Crystal record: Cu4O2SeS (P21)

Cu4O2SeS was modelled from Cu2OSe (C2; itself made from CuO by substitution) by making a 2 + 2 superlattice of Se and S (100) planes ({110} on the underlying tetragonal axes). Relaxed with PBEsol (Quantum ESPRESSO) in place of PBEsol (VASP), this cell has proportions that differ by 2%, so its geometry is uncertain.

How was it computed?
The geometry is from PBEsol (VASP, 520 eV cutoff) under symmetry constraints.

Computing times, on virtual CPUs of a shared server
Method | k-points | One run
PBEsol (VASP) | 7×5×3 | 3.4 min on 4 CPUs
One run is the wall time to compute the 16-atom cell from scratch, at fixed geometry with those k-points, plus any analysis of its bands, orbitals and charges, which differs between methods.

The density of states is a broadened average over interpolated bands, and can be 20% or more from the value at the Fermi level itself. The formation energy's elemental references include the S8 molecule.

Where are the atoms?
data_Cu4O2SeS
_symmetry_space_group_name_H-M 'P21'
_symmetry_Int_Tables_number 4
_cell_length_a 5.705
_cell_length_b 4.498
_cell_length_c 8.825
_cell_angle_alpha 90
_cell_angle_beta 91.22
_cell_angle_gamma 90
loop_
_atom_site_label
_atom_site_fract_x
_atom_site_fract_y
_atom_site_fract_z
O1 0.5005 0.9959 0.1154
O2 0.5004 0.4935 0.3639
Cu1 0.7206 0.75 0.0001
Cu2 0.3107 0.2483 0.4997
Cu3 0.7093 0.2433 0.242
Cu4 0.2936 0.7559 0.2418
S1 0.001 0.0054 0.1258
Se1 0.0012 0.5077 0.3773

What does the calculation predict?
Property | PBEsol
Formation energy (eV/atom) | −0.329
Volume per atom (Å³) | 14.15
Density of states within 0.4 eV of E_F (states/eV per atom) | 0.42

It has no band gap in PBEsol.

What is known of its stability?
The machine-learned potential MACE-MPA-0 relaxes the crystal into a higher symmetry, or very nearly so.